Relaxed structures: ZrSn3S5Se3

In ZrSn3S5Se3, one S atom in 15 (site 3 of 5) was replaced by N or Te. All runs used one cell of 36 atoms, in which the atoms and the lattice relaxed.

ZrSn3S5Se3 (P3m1), relaxed in r2SCAN+D3(BJ) (our DFT code):
{"group": "P3m1", "cell": {"a": 3.724, "c": 24.201}, "sites": [["S", "1a", 0, 0, 0.2456], ["S", "1a", 0, 0, 0.7533], ["S", "1b", "1/3", "2/3", 0.1286], ["S", "1c", "2/3", "1/3", 0.3713], ["S", "1c", "2/3", "1/3", 0.8765], ["Se", "1a", 0, 0, 0.0023], ["Se", "1a", 0, 0, 0.4972], ["Se", "1b", "1/3", "2/3", 0.6274], ["Sn", "1b", "1/3", "2/3", 0.431], ["Sn", "1b", "1/3", "2/3", 0.9363], ["Sn", "1c", "2/3", "1/3", 0.6935], ["Zr", "1c", "2/3", "1/3", 0.1872]]}

ZrSn3S5Se3 (P3m1), relaxed in HSE06+D3(BJ) (our DFT code):
{"group": "P3m1", "cell": {"a": 3.682, "c": 23.318}, "sites": [["S", "1a", 0, 0, 0.248], ["S", "1a", 0, 0, 0.7546], ["S", "1b", "1/3", "2/3", 0.1264], ["S", "1c", "2/3", "1/3", 0.3698], ["S", "1c", "2/3", "1/3", 0.8746], ["Se", "1a", 0, 0, 0.0044], ["Se", "1a", 0, 0, 0.4996], ["Se", "1b", "1/3", "2/3", 0.6247], ["Sn", "1b", "1/3", "2/3", 0.4313], ["Sn", "1b", "1/3", "2/3", 0.9362], ["Sn", "1c", "2/3", "1/3", 0.6931], ["Zr", "1c", "2/3", "1/3", 0.1873]]}

ZrSn3S5Se3 (P3m1), relaxed in LDA (CP2K):
{"group": "P3m1", "cell": {"a": 3.683, "c": 23.174}, "sites": [["S", "1a", 0, 0, 0.2424], ["S", "1a", 0, 0, 0.7522], ["S", "1b", "1/3", "2/3", 0.1277], ["S", "1b", "1/3", "2/3", 0.6318], ["S", "1c", "2/3", "1/3", 0.8733], ["Se", "1a", 0, 0, 0.5001], ["Se", "1a", 0, 0, 0.996], ["Se", "1c", "2/3", "1/3", 0.3743], ["Sn", "1b", "1/3", "2/3", 0.3053], ["Sn", "1c", "2/3", "1/3", 0.065], ["Sn", "1c", "2/3", "1/3", 0.5692], ["Zr", "1b", "1/3", "2/3", 0.8126]]}

N substituting for S (site 3 of 5) in ZrSn3S5Se3 (P3m1), 1 in 15, relaxed in r2SCAN+D3(BJ) (our DFT code):
{"group": "P31m", "cell": {"a": 6.434, "c": 23.75}, "sites": [["N", "1a", 0, 0, 0.1528], ["S", "2b", "1/3", "2/3", 0.1261], ["S", "3c", 0, 0.3326, 0.3655], ["S", "3c", 0, 0.3354, 0.8794], ["S", "3c", 0, 0.6523, 0.2448], ["S", "3c", 0, 0.6668, 0.7544], ["Se", "1a", 0, 0, 0.6258], ["Se", "2b", "1/3", "2/3", 0.6259], ["Se", "3c", 0, 0.6662, 0.494], ["Se", "3c", 0, 0.6695, 0.0082], ["Sn", "1a", 0, 0, 0.4264], ["Sn", "1a", 0, 0, 0.9394], ["Sn", "2b", "1/3", "2/3", 0.426], ["Sn", "2b", "1/3", "2/3", 0.9411], ["Sn", "3c", 0, 0.3333, 0.6934], ["Zr", "3c", 0, 0.3014, 0.1828]]}

N substituting for S (site 3 of 5) in ZrSn3S5Se3 (P3m1), 1 in 15, relaxed in rVV10 (our DFT code):
{"group": "P31m", "cell": {"a": 6.57, "c": 23.41}, "sites": [["N", "1a", 0, 0, 0.8479], ["S", "2b", "1/3", "2/3", 0.874], ["S", "3c", 0, 0.3322, 0.6365], ["S", "3c", 0, 0.3358, 0.1235], ["S", "3c", 0, 0.6528, 0.7547], ["S", "3c", 0, 0.6669, 0.2432], ["Se", "1a", 0, 0, 0.3771], ["Se", "2b", "1/3", "2/3", 0.377], ["Se", "3c", 0, 0.6659, 0.5028], ["Se", "3c", 0, 0.67, 0.9896], ["Sn", "1a", 0, 0, 0.0615], ["Sn", "1a", 0, 0, 0.5733], ["Sn", "2b", "1/3", "2/3", 0.0594], ["Sn", "2b", "1/3", "2/3", 0.5738], ["Sn", "3c", 0, 0.3332, 0.3067], ["Zr", "3c", 0, 0.2985, 0.817]]}

N substituting for S (site 3 of 5) in ZrSn3S5Se3 (P3m1), 1 in 15, relaxed in HSE06+D3(BJ) (our DFT code):
{"group": "P31m", "cell": {"a": 6.344, "c": 23.091}, "sites": [["N", "1a", 0, 0, 0.1511], ["S", "2b", "1/3", "2/3", 0.1234], ["S", "3c", 0, 0.3322, 0.3649], ["S", "3c", 0, 0.3373, 0.8776], ["S", "3c", 0, 0.6518, 0.2465], ["S", "3c", 0, 0.667, 0.7556], ["Se", "1a", 0, 0, 0.6235], ["Se", "2b", "1/3", "2/3", 0.6237], ["Se", "3c", 0, 0.6658, 0.497], ["Se", "3c", 0, 0.6725, 0.01], ["Sn", "1a", 0, 0, 0.4274], ["Sn", "1a", 0, 0, 0.9378], ["Sn", "2b", "1/3", "2/3", 0.4268], ["Sn", "2b", "1/3", "2/3", 0.9412], ["Sn", "3c", 0, 0.3332, 0.693], ["Zr", "3c", 0, 0.303, 0.1821]]}

N substituting for S (site 3 of 5) in ZrSn3S5Se3 (P3m1), 1 in 15, relaxed in LDA (CP2K):
{"group": "P31m", "cell": {"a": 6.373, "c": 22.639}, "sites": [["N", "1a", 0, 0, 0.8478], ["S", "2b", "1/3", "2/3", 0.8749], ["S", "3c", 0, 0.3322, 0.6375], ["S", "3c", 0, 0.3352, 0.1257], ["S", "3c", 0, 0.6519, 0.752], ["S", "3c", 0, 0.6668, 0.2416], ["Se", "1a", 0, 0, 0.3768], ["Se", "2b", "1/3", "2/3", 0.3767], ["Se", "3c", 0, 0.666, 0.5025], ["Se", "3c", 0, 0.6688, 0.9905], ["Sn", "1a", 0, 0, 0.0623], ["Sn", "1a", 0, 0, 0.5734], ["Sn", "2b", "1/3", "2/3", 0.0608], ["Sn", "2b", "1/3", "2/3", 0.5739], ["Sn", "3c", 0, 0.3333, 0.3061], ["Zr", "3c", 0, 0.3019, 0.8164]]}

Te substituting for S (site 3 of 5) in ZrSn3S5Se3 (P3m1), 1 in 15, relaxed in r2SCAN+D3(BJ) (our DFT code):
{"group": "P31m", "cell": {"a": 6.475, "c": 24.48}, "sites": [["S", "2b", "1/3", "2/3", 0.8647], ["S", "3c", 0, 0.3304, 0.1274], ["S", "3c", 0, 0.3337, 0.6256], ["S", "3c", 0, 0.6665, 0.249], ["S", "3c", 0, 0.6738, 0.7497], ["Se", "1a", 0, 0, 0.373], ["Se", "2b", "1/3", "2/3", 0.3731], ["Se", "3c", 0, 0.6621, 0.0034], ["Se", "3c", 0, 0.6669, 0.5016], ["Sn", "1a", 0, 0, 0.0671], ["Sn", "1a", 0, 0, 0.5669], ["Sn", "2b", "1/3", "2/3", 0.0693], ["Sn", "2b", "1/3", "2/3", 0.5667], ["Sn", "3c", 0, 0.3334, 0.3079], ["Te", "1a", 0, 0, 0.8833], ["Zr", "3c", 0, 0.3415, 0.8061]]}

Te substituting for S (site 3 of 5) in ZrSn3S5Se3 (P3m1), 1 in 15, relaxed in rVV10 (our DFT code):
{"group": "P31m", "cell": {"a": 6.605, "c": 24.131}, "sites": [["S", "2b", "1/3", "2/3", 0.8653], ["S", "3c", 0, 0.3253, 0.7489], ["S", "3c", 0, 0.3337, 0.2466], ["S", "3c", 0, 0.6661, 0.6276], ["S", "3c", 0, 0.6708, 0.1303], ["Se", "1a", 0, 0, 0.3757], ["Se", "2b", "1/3", "2/3", 0.3759], ["Se", "3c", 0, 0.3329, 0.4985], ["Se", "3c", 0, 0.3398, 0.0012], ["Sn", "1a", 0, 0, 0.0672], ["Sn", "1a", 0, 0, 0.5667], ["Sn", "2b", "1/3", "2/3", 0.0703], ["Sn", "2b", "1/3", "2/3", 0.5665], ["Sn", "3c", 0, 0.6665, 0.3078], ["Te", "1a", 0, 0, 0.8847], ["Zr", "3c", 0, 0.6571, 0.8057]]}

Te substituting for S (site 3 of 5) in ZrSn3S5Se3 (P3m1), 1 in 15, relaxed in HSE06+D3(BJ) (our DFT code):
{"group": "P31m", "cell": {"a": 6.399, "c": 23.541}, "sites": [["S", "2b", "1/3", "2/3", 0.1321], ["S", "3c", 0, 0.3291, 0.8714], ["S", "3c", 0, 0.3338, 0.3724], ["S", "3c", 0, 0.6664, 0.7527], ["S", "3c", 0, 0.6735, 0.2521], ["Se", "1a", 0, 0, 0.6245], ["Se", "2b", "1/3", "2/3", 0.6244], ["Se", "3c", 0, 0.6599, 0.9997], ["Se", "3c", 0, 0.667, 0.5007], ["Sn", "1a", 0, 0, 0.433], ["Sn", "1a", 0, 0, 0.9344], ["Sn", "2b", "1/3", "2/3", 0.4332], ["Sn", "2b", "1/3", "2/3", 0.931], ["Sn", "3c", 0, 0.3335, 0.6919], ["Te", "1a", 0, 0, 0.1138], ["Zr", "3c", 0, 0.3416, 0.1933]]}

Te substituting for S (site 3 of 5) in ZrSn3S5Se3 (P3m1), 1 in 15, relaxed in LDA (CP2K):
{"group": "P31m", "cell": {"a": 6.404, "c": 23.431}, "sites": [["S", "2b", "1/3", "2/3", 0.8664], ["S", "3c", 0, 0.3291, 0.1319], ["S", "3c", 0, 0.3339, 0.6285], ["S", "3c", 0, 0.6663, 0.2448], ["S", "3c", 0, 0.6742, 0.7474], ["Se", "1a", 0, 0, 0.3747], ["Se", "2b", "1/3", "2/3", 0.3749], ["Se", "3c", 0, 0.6604, 0.002], ["Se", "3c", 0, 0.667, 0.4986], ["Sn", "1a", 0, 0, 0.0681], ["Sn", "1a", 0, 0, 0.5669], ["Sn", "2b", "1/3", "2/3", 0.0712], ["Sn", "2b", "1/3", "2/3", 0.5667], ["Sn", "3c", 0, 0.3335, 0.3068], ["Te", "1a", 0, 0, 0.8855], ["Zr", "3c", 0, 0.3427, 0.8056]]}
